Relaxed structures: Ni4As3Se5

One point defect at a time was put into Ni4As3Se5: As-on-Ni antisite (next to 3 As and 3 Se); As-on-Se antisite (site 3 of 3). The perfect cell has 24 atoms. Its lattice was held, and the atoms relaxed.

A neutral As-on-Ni antisite (next to 3 As and 3 Se) in Ni4As3Se5 (R3), 24-atom cell, relaxed in PBEsol (VASP):
{"group": "R3", "cell": {"a": 8.192, "c": 20.111}, "sites": [["As", "3a", 0, 0, 0.9913], ["As", "9b", 0.0013, 0.7559, 0.4377], ["As", "9b", 0.0025, 0.7309, 0.9325], ["Ni", "3a", 0, 0, 0.5005], ["Ni", "9b", 0.0003, 0.5019, 0.4995], ["Ni", "9b", 0.1643, 0.8302, 0.3342], ["Se", "3a", 0, 0, 0.1825], ["Se", "3a", 0, 0, 0.3185], ["Se", "3a", 0, 0, 0.6863], ["Se", "3a", 0, 0, 0.8168], ["Se", "9b", 0.0003, 0.2683, 0.0668], ["Se", "9b", 0.0045, 0.2527, 0.564]]}

A neutral As-on-Se antisite (site 3 of 3) in Ni4As3Se5 (R3), 24-atom cell, relaxed in PBEsol (VASP):
{"group": "R3", "cell": {"a": 8.192, "c": 20.111}, "sites": [["As", "3a", 0, 0, 0.6877], ["As", "9b", 0.0001, 0.7514, 0.437], ["As", "9b", 0.0849, 0.6675, 0.6043], ["Ni", "3a", 0, 0, 0.4989], ["Ni", "3a", 0, 0, 0.9989], ["Ni", "9b", 0.1639, 0.8302, 0.8336], ["Ni", "9b", 0.1648, 0.8307, 0.3336], ["Se", "3a", 0, 0, 0.1869], ["Se", "3a", 0, 0, 0.3123], ["Se", "3a", 0, 0, 0.8121], ["Se", "9b", 0.0027, 0.2515, 0.0627], ["Se", "9b", 0.0033, 0.2512, 0.5631]]}
